Sn6CO (P312)

Sn6CO was derived from Zr3O (P6322) by replacing 50% of the O by C in an ordered pattern, then replacing Zr by Sn.

Structure relaxed by PBEsol in the program VASP. Relaxed separately: the machine-learned potential MACE-MPA-0 and r2SCAN (VASP).

Computing times, on virtual CPUs of a shared server
Method | k-points | One run
PBEsol (VASP) | 10×10×9 | 2.3 min on 4 CPUs
r2SCAN (VASP) | 10×10×9 | 3.8 min on 4 CPUs
MACE-MPA-0 | n/a | under 1 s on 1 CPU
One run is the wall time to compute the 8-atom cell from scratch, at fixed geometry with those k-points, plus any analysis of its bands, orbitals and charges, which differs between methods.

A machine-learned potential finds that this structure, once disturbed, distorts and gains at least 161 meV per atom. The density of states is a broadened average over interpolated bands, and can be 20% or more from the value at the Fermi level itself. The formation energy's elemental references include diamond-cubic C.

data_Sn6CO
_symmetry_space_group_name_H-M 'P312'
_symmetry_Int_Tables_number 149
_cell_length_a 5.946
_cell_length_b 5.946
_cell_length_c 5.559
_cell_angle_alpha 90
_cell_angle_beta 90
_cell_angle_gamma 120
loop_
_atom_site_label
_atom_site_fract_x
_atom_site_fract_y
_atom_site_fract_z
C1 0.6667 0.3333 0.5
O1 0.3333 0.6667 0
Sn1 0.3299 0.3187 0.2446

Method | Formation energy (eV/atom) | Volume per atom (Å³) | Density of states at E_F (states/eV per atom)
PBEsol | 0.218 | 21.27 | 0.49
MACE-MPA-0 | 0.218 | 21.82 | n/a
r2SCAN | n/a | 21.75 | 0.43

It has no band gap in PBEsol.

At 0 K, MACE-MPA-0 finds it unstable, with imaginary vibration at the zone centre (down to 197i cm⁻¹). In PBEsol it is unstable against its elements.